Relaxed structures: BiAlO3

In BiAlO3, a fraction x of the Bi atoms was replaced by As. Every composition used one cell of 20 atoms with 4 of these sites, and the atoms and the lattice relaxed.

BiAsAl2O6 (Pm), relaxed in PBE (VASP):
{"group": "Pm", "cell": {"a": 3.807, "b": 5.455, "c": 5.624, "beta": 92.13}, "sites": [["Al", "1a", 0.0464, 0, 0.9668], ["Al", "1b", 0.0666, 0.5, 0.4402], ["As", "1a", 0.4163, 0, 0.5663], ["Bi", "1b", 0.5276, 0.5, 0.0225], ["O", "1a", 0.5617, 0, 0.8961], ["O", "1b", 0.5745, 0.5, 0.4107], ["O", "2c", 0.0729, 0.2643, 0.1618], ["O", "2c", 0.1034, 0.2353, 0.6641]]}

AsAlO3 (R3m), relaxed in PBE (VASP):
{"group": "R3m", "cell": {"a": 5.351, "c": 7.013}, "sites": [["Al", "3a", 0, 0, 0.0513], ["As", "3a", 0, 0, 0.4308], ["O", "9b", 0.1775, 0.3551, 0.9303]]}
